Relaxed structures: Cd7ZnS6Se2

One point defect at a time was put into Cd7ZnS6Se2: S vacancy (site 6 of 6); Se vacancy (next to 4 Cd). The perfect cell has 48 atoms. Its lattice was held, and the atoms relaxed.

Cd7ZnS6Se2 (P3m1), relaxed in r2SCAN:
{"group": "P3m1", "cell": {"a": 4.161, "c": 27.195}, "sites": [["Cd", "1a", 0, 0, 0.1264], ["Cd", "1a", 0, 0, 0.6281], ["Cd", "1a", 0, 0, 0.8773], ["Cd", "1b", "1/3", "2/3", 0.0018], ["Cd", "1b", "1/3", "2/3", 0.251], ["Cd", "1b", "1/3", "2/3", 0.4927], ["Cd", "1b", "1/3", "2/3", 0.7527], ["S", "1a", 0, 0, 0.0328], ["S", "1a", 0, 0, 0.2817], ["S", "1a", 0, 0, 0.7837], ["S", "1b", "1/3", "2/3", 0.1574], ["S", "1b", "1/3", "2/3", 0.6591], ["S", "1b", "1/3", "2/3", 0.9082], ["Se", "1a", 0, 0, 0.5306], ["Se", "1b", "1/3", "2/3", 0.3951], ["Zn", "1a", 0, 0, 0.3676]]}

Cd7ZnS6Se2 (P3m1), relaxed in r2SCAN+D3(BJ)-ATM+SOC:
{"group": "P3m1", "cell": {"a": 4.142, "c": 27.094}, "sites": [["Cd", "1a", 0, 0, 0.1228], ["Cd", "1a", 0, 0, 0.3719], ["Cd", "1a", 0, 0, 0.8737], ["Cd", "1b", "1/3", "2/3", 0.2473], ["Cd", "1b", "1/3", "2/3", 0.5074], ["Cd", "1b", "1/3", "2/3", 0.749], ["Cd", "1b", "1/3", "2/3", 0.9982], ["S", "1a", 0, 0, 0.2163], ["S", "1a", 0, 0, 0.7183], ["S", "1a", 0, 0, 0.9672], ["S", "1b", "1/3", "2/3", 0.0918], ["S", "1b", "1/3", "2/3", 0.3409], ["S", "1b", "1/3", "2/3", 0.8426], ["Se", "1a", 0, 0, 0.4694], ["Se", "1b", "1/3", "2/3", 0.6049], ["Zn", "1a", 0, 0, 0.6323]]}

A neutral S vacancy (site 6 of 6) in Cd7ZnS6Se2 (P3m1), 48-atom cell, relaxed in r2SCAN:
{"group": "P31m", "cell": {"a": 7.206, "c": 27.195}, "sites": [["Cd", "1a", 0, 0, 0.0024], ["Cd", "1a", 0, 0, 0.225], ["Cd", "1a", 0, 0, 0.4915], ["Cd", "1a", 0, 0, 0.7543], ["Cd", "2b", "1/3", "2/3", 0.0106], ["Cd", "2b", "1/3", "2/3", 0.251], ["Cd", "2b", "1/3", "2/3", 0.4877], ["Cd", "2b", "1/3", "2/3", 0.7535], ["Cd", "3c", 0, 0.6615, 0.8808], ["Cd", "3c", 0, 0.6666, 0.6267], ["Cd", "3c", 0, 0.7045, 0.1348], ["S", "1a", 0, 0, 0.6595], ["S", "1a", 0, 0, 0.9097], ["S", "2b", "1/3", "2/3", 0.1566], ["S", "2b", "1/3", "2/3", 0.6593], ["S", "2b", "1/3", "2/3", 0.9152], ["S", "3c", 0, 0.6656, 0.7864], ["S", "3c", 0, 0.6757, 0.0402], ["S", "3c", 0, 0.6837, 0.2749], ["Se", "1a", 0, 0, 0.3932], ["Se", "2b", "1/3", "2/3", 0.389], ["Se", "3c", 0, 0.6636, 0.5282], ["Zn", "3c", 0, 0.6746, 0.3614]]}

A neutral S vacancy (site 6 of 6) in Cd7ZnS6Se2 (P3m1), 48-atom cell, relaxed in PBEsol:
{"group": "P31m", "cell": {"a": 7.142, "c": 26.967}, "sites": [["Cd", "1a", 0, 0, 0.0024], ["Cd", "1a", 0, 0, 0.2244], ["Cd", "1a", 0, 0, 0.4916], ["Cd", "1a", 0, 0, 0.7545], ["Cd", "2b", "1/3", "2/3", 0.0109], ["Cd", "2b", "1/3", "2/3", 0.2503], ["Cd", "2b", "1/3", "2/3", 0.4875], ["Cd", "2b", "1/3", "2/3", 0.7537], ["Cd", "3c", 0, 0.6614, 0.881], ["Cd", "3c", 0, 0.6665, 0.6269], ["Cd", "3c", 0, 0.7067, 0.135], ["S", "1a", 0, 0, 0.6597], ["S", "1a", 0, 0, 0.9097], ["S", "2b", "1/3", "2/3", 0.1562], ["S", "2b", "1/3", "2/3", 0.6594], ["S", "2b", "1/3", "2/3", 0.9155], ["S", "3c", 0, 0.6655, 0.7866], ["S", "3c", 0, 0.676, 0.0404], ["S", "3c", 0, 0.6841, 0.2743], ["Se", "1a", 0, 0, 0.3933], ["Se", "2b", "1/3", "2/3", 0.3888], ["Se", "3c", 0, 0.6633, 0.5284], ["Zn", "3c", 0, 0.6746, 0.3611]]}

A neutral S vacancy (site 6 of 6) in Cd7ZnS6Se2 (P3m1), 48-atom cell, relaxed in r2SCAN+D3(BJ)-ATM+SOC:
{"group": "P31m", "cell": {"a": 7.173, "c": 27.094}, "sites": [["Cd", "1a", 0, 0, 0.2455], ["Cd", "1a", 0, 0, 0.5086], ["Cd", "1a", 0, 0, 0.7755], ["Cd", "1a", 0, 0, 0.9979], ["Cd", "2b", "1/3", "2/3", 0.2465], ["Cd", "2b", "1/3", "2/3", 0.5127], ["Cd", "2b", "1/3", "2/3", 0.7494], ["Cd", "2b", "1/3", "2/3", 0.9888], ["Cd", "3c", 0, 0.2921, 0.8649], ["Cd", "3c", 0, 0.3334, 0.3734], ["Cd", "3c", 0, 0.3392, 0.119], ["S", "1a", 0, 0, 0.0905], ["S", "1a", 0, 0, 0.3404], ["S", "2b", "1/3", "2/3", 0.0843], ["S", "2b", "1/3", "2/3", 0.3407], ["S", "2b", "1/3", "2/3", 0.8437], ["S", "3c", 0, 0.3155, 0.7254], ["S", "3c", 0, 0.3235, 0.9595], ["S", "3c", 0, 0.3346, 0.2134], ["Se", "1a", 0, 0, 0.6068], ["Se", "2b", "1/3", "2/3", 0.6113], ["Se", "3c", 0, 0.3367, 0.4718], ["Zn", "3c", 0, 0.3252, 0.6389]]}

A neutral S vacancy (site 6 of 6) in Cd7ZnS6Se2 (P3m1), 48-atom cell, relaxed in HSE06:
{"group": "P31m", "cell": {"a": 7.224, "c": 27.218}, "sites": [["Cd", "1a", 0, 0, 0.2458], ["Cd", "1a", 0, 0, 0.5081], ["Cd", "1a", 0, 0, 0.7729], ["Cd", "1a", 0, 0, 0.9974], ["Cd", "2b", "1/3", "2/3", 0.2464], ["Cd", "2b", "1/3", "2/3", 0.5112], ["Cd", "2b", "1/3", "2/3", 0.749], ["Cd", "2b", "1/3", "2/3", 0.9907], ["Cd", "3c", 0, 0.3016, 0.8664], ["Cd", "3c", 0, 0.3335, 0.3729], ["Cd", "3c", 0, 0.3374, 0.1196], ["S", "1a", 0, 0, 0.0904], ["S", "1a", 0, 0, 0.3405], ["S", "2b", "1/3", "2/3", 0.0859], ["S", "2b", "1/3", "2/3", 0.3407], ["S", "2b", "1/3", "2/3", 0.8433], ["S", "3c", 0, 0.3186, 0.7249], ["S", "3c", 0, 0.3256, 0.9609], ["S", "3c", 0, 0.3342, 0.214], ["Se", "1a", 0, 0, 0.6062], ["Se", "2b", "1/3", "2/3", 0.6098], ["Se", "3c", 0, 0.3358, 0.4713], ["Zn", "3c", 0, 0.3264, 0.6379]]}

A neutral Se vacancy (next to 4 Cd) in Cd7ZnS6Se2 (P3m1), 48-atom cell, relaxed in r2SCAN:
{"group": "P31m", "cell": {"a": 7.206, "c": 27.195}, "sites": [["Cd", "1a", 0, 0, 0.1284], ["Cd", "1a", 0, 0, 0.609], ["Cd", "1a", 0, 0, 0.8752], ["Cd", "2b", "1/3", "2/3", 0.1276], ["Cd", "2b", "1/3", "2/3", 0.6234], ["Cd", "2b", "1/3", "2/3", 0.8726], ["Cd", "3c", 0, 0.2675, 0.5022], ["Cd", "3c", 0, 0.3285, 0.7463], ["Cd", "3c", 0, 0.3334, 0.0007], ["Cd", "3c", 0, 0.3372, 0.2551], ["S", "1a", 0, 0, 0.0333], ["S", "1a", 0, 0, 0.2841], ["S", "1a", 0, 0, 0.7808], ["S", "2b", "1/3", "2/3", 0.0331], ["S", "2b", "1/3", "2/3", 0.2888], ["S", "2b", "1/3", "2/3", 0.7777], ["S", "3c", 0, 0.322, 0.6515], ["S", "3c", 0, 0.3344, 0.1604], ["S", "3c", 0, 0.335, 0.9059], ["Se", "2b", "1/3", "2/3", 0.5262], ["Se", "3c", 0, 0.3253, 0.4029], ["Zn", "1a", 0, 0, 0.3698], ["Zn", "2b", "1/3", "2/3", 0.3762]]}

A neutral Se vacancy (next to 4 Cd) in Cd7ZnS6Se2 (P3m1), 48-atom cell, relaxed in PBEsol:
{"group": "P31m", "cell": {"a": 7.142, "c": 26.967}, "sites": [["Cd", "1a", 0, 0, 0.1283], ["Cd", "1a", 0, 0, 0.6074], ["Cd", "1a", 0, 0, 0.875], ["Cd", "2b", "1/3", "2/3", 0.1275], ["Cd", "2b", "1/3", "2/3", 0.6234], ["Cd", "2b", "1/3", "2/3", 0.8722], ["Cd", "3c", 0, 0.2653, 0.5031], ["Cd", "3c", 0, 0.3281, 0.7458], ["Cd", "3c", 0, 0.3334, 0.0004], ["Cd", "3c", 0, 0.3376, 0.2552], ["S", "1a", 0, 0, 0.0333], ["S", "1a", 0, 0, 0.284], ["S", "1a", 0, 0, 0.7806], ["S", "2b", "1/3", "2/3", 0.033], ["S", "2b", "1/3", "2/3", 0.2892], ["S", "2b", "1/3", "2/3", 0.7773], ["S", "3c", 0, 0.3209, 0.6511], ["S", "3c", 0, 0.3345, 0.1605], ["S", "3c", 0, 0.3351, 0.9058], ["Se", "2b", "1/3", "2/3", 0.5261], ["Se", "3c", 0, 0.3246, 0.4038], ["Zn", "1a", 0, 0, 0.37], ["Zn", "2b", "1/3", "2/3", 0.377]]}

A neutral Se vacancy (next to 4 Cd) in Cd7ZnS6Se2 (P3m1), 48-atom cell, relaxed in r2SCAN+D3(BJ)-ATM+SOC:
{"group": "P31m", "cell": {"a": 7.173, "c": 27.094}, "sites": [["Cd", "1a", 0, 0, 0.1249], ["Cd", "1a", 0, 0, 0.3943], ["Cd", "1a", 0, 0, 0.8716], ["Cd", "2b", "1/3", "2/3", 0.128], ["Cd", "2b", "1/3", "2/3", 0.3763], ["Cd", "2b", "1/3", "2/3", 0.8723], ["Cd", "3c", 0, 0.6624, 0.7446], ["Cd", "3c", 0, 0.6665, 0.9995], ["Cd", "3c", 0, 0.6724, 0.2544], ["Cd", "3c", 0, 0.7333, 0.4971], ["S", "1a", 0, 0, 0.2192], ["S", "1a", 0, 0, 0.7156], ["S", "1a", 0, 0, 0.9666], ["S", "2b", "1/3", "2/3", 0.2229], ["S", "2b", "1/3", "2/3", 0.7105], ["S", "2b", "1/3", "2/3", 0.9669], ["S", "3c", 0, 0.6646, 0.0942], ["S", "3c", 0, 0.6656, 0.8393], ["S", "3c", 0, 0.6805, 0.3491], ["Se", "2b", "1/3", "2/3", 0.4737], ["Se", "3c", 0, 0.6751, 0.5964], ["Zn", "1a", 0, 0, 0.6299], ["Zn", "2b", "1/3", "2/3", 0.623]]}
